Relaxed structures: Au4Zn3In

One point defect at a time was put into Au4Zn3In: Zn vacancy (site 1 of 3); Zn vacancy (site 2 of 3). The perfect cell has 32 atoms. Its lattice was held, and the atoms relaxed.

Au4Zn3In (P4/mmm), relaxed in r2SCAN:
{"group": "P4/mmm", "cell": {"a": 4.504, "c": 6.578}, "sites": [["Au", "4i", 0, 0.5, 0.2315], ["In", "1d", 0.5, 0.5, 0.5], ["Zn", "1a", 0, 0, 0], ["Zn", "1b", 0, 0, 0.5], ["Zn", "1c", 0.5, 0.5, 0]]}

Au4Zn3In (P4/mmm), relaxed in PBEsol:
{"group": "P4/mmm", "cell": {"a": 4.474, "c": 6.535}, "sites": [["Au", "4i", 0, 0.5, 0.2316], ["In", "1d", 0.5, 0.5, 0.5], ["Zn", "1a", 0, 0, 0], ["Zn", "1b", 0, 0, 0.5], ["Zn", "1c", 0.5, 0.5, 0]]}

Au4Zn3In (P4/mmm), relaxed in r2SCAN+D3(BJ)-ATM+SOC:
{"group": "P4/mmm", "cell": {"a": 4.48, "c": 6.541}, "sites": [["Au", "4i", 0, 0.5, 0.2317], ["In", "1d", 0.5, 0.5, 0.5], ["Zn", "1a", 0, 0, 0], ["Zn", "1b", 0, 0, 0.5], ["Zn", "1c", 0.5, 0.5, 0]]}

A neutral Zn vacancy (site 1 of 3) in Au4Zn3In (P4/mmm), 32-atom cell, relaxed in r2SCAN:
{"group": "I4/mmm", "cell": {"a": 9.008, "c": 13.157}, "sites": [["Au", "16n", 0, 0.2462, 0.1131], ["Au", "16n", 0, 0.2489, 0.3831], ["In", "4d", 0, 0.5, 0.25], ["In", "4e", 0, 0, 0.2455], ["Zn", "2b", 0, 0, 0.5], ["Zn", "4c", 0, 0.5, 0], ["Zn", "8f", 0.25, 0.25, 0.25], ["Zn", "8h", 0.2483, 0.2483, 0]]}

A neutral Zn vacancy (site 1 of 3) in Au4Zn3In (P4/mmm), 32-atom cell, relaxed in PBEsol:
{"group": "Immm", "cell": {"a": 8.946, "b": 8.948, "c": 13.07}, "sites": [["Au", "8l", 0, 0.2455, 0.1132], ["Au", "8l", 0, 0.2492, 0.3833], ["Au", "8m", 0.2454, 0, 0.1132], ["Au", "8m", 0.2492, 0, 0.3833], ["In", "4i", 0, 0, 0.2464], ["In", "4j", 0, 0.5, 0.25], ["Zn", "2b", 0, 0.5, 0.5], ["Zn", "2c", 0, 0, 0.5], ["Zn", "2d", 0, 0.5, 0], ["Zn", "8k", 0.25, 0.25, 0.25], ["Zn", "8n", 0.2485, 0.2485, 0]]}

A neutral Zn vacancy (site 1 of 3) in Au4Zn3In (P4/mmm), 32-atom cell, relaxed in r2SCAN+D3(BJ)-ATM+SOC:
{"group": "I4/mmm", "cell": {"a": 8.96, "c": 13.082}, "sites": [["Au", "16n", 0, 0.2453, 0.1132], ["Au", "16n", 0, 0.2494, 0.3832], ["In", "4d", 0, 0.5, 0.25], ["In", "4e", 0, 0, 0.2466], ["Zn", "2b", 0, 0, 0.5], ["Zn", "4c", 0, 0.5, 0], ["Zn", "8f", 0.25, 0.25, 0.25], ["Zn", "8h", 0.2485, 0.2485, 0]]}

A neutral Zn vacancy (site 2 of 3) in Au4Zn3In (P4/mmm), 32-atom cell, relaxed in r2SCAN:
{"group": "I4/mmm", "cell": {"a": 9.008, "c": 13.157}, "sites": [["Au", "16n", 0, 0.2386, 0.1131], ["Au", "16n", 0, 0.2515, 0.3837], ["In", "8f", 0.25, 0.25, 0.25], ["Zn", "2b", 0, 0, 0.5], ["Zn", "4c", 0, 0.5, 0], ["Zn", "4d", 0, 0.5, 0.25], ["Zn", "4e", 0, 0, 0.2491], ["Zn", "8h", 0.2487, 0.2487, 0]]}

A neutral Zn vacancy (site 2 of 3) in Au4Zn3In (P4/mmm), 32-atom cell, relaxed in PBEsol:
{"group": "Immm", "cell": {"a": 8.946, "b": 8.948, "c": 13.07}, "sites": [["Au", "8l", 0, 0.2486, 0.3838], ["Au", "8l", 0, 0.2616, 0.113], ["Au", "8m", 0.2382, 0.5, 0.1129], ["Au", "8m", 0.2485, 0, 0.1163], ["In", "8k", 0.25, 0.25, 0.25], ["Zn", "2a", 0, 0, 0], ["Zn", "2b", 0, 0.5, 0.5], ["Zn", "2c", 0, 0, 0.5], ["Zn", "4i", 0, 0, 0.2501], ["Zn", "4j", 0, 0.5, 0.2498], ["Zn", "8n", 0.249, 0.2509, 0]]}

A neutral Zn vacancy (site 2 of 3) in Au4Zn3In (P4/mmm), 32-atom cell, relaxed in r2SCAN+D3(BJ)-ATM+SOC:
{"group": "I4/mmm", "cell": {"a": 8.96, "c": 13.082}, "sites": [["Au", "16n", 0, 0.2377, 0.113], ["Au", "16n", 0, 0.2518, 0.3837], ["In", "8f", 0.25, 0.25, 0.25], ["Zn", "2b", 0, 0, 0.5], ["Zn", "4c", 0, 0.5, 0], ["Zn", "4d", 0, 0.5, 0.25], ["Zn", "4e", 0, 0, 0.2504], ["Zn", "8h", 0.2491, 0.2491, 0]]}
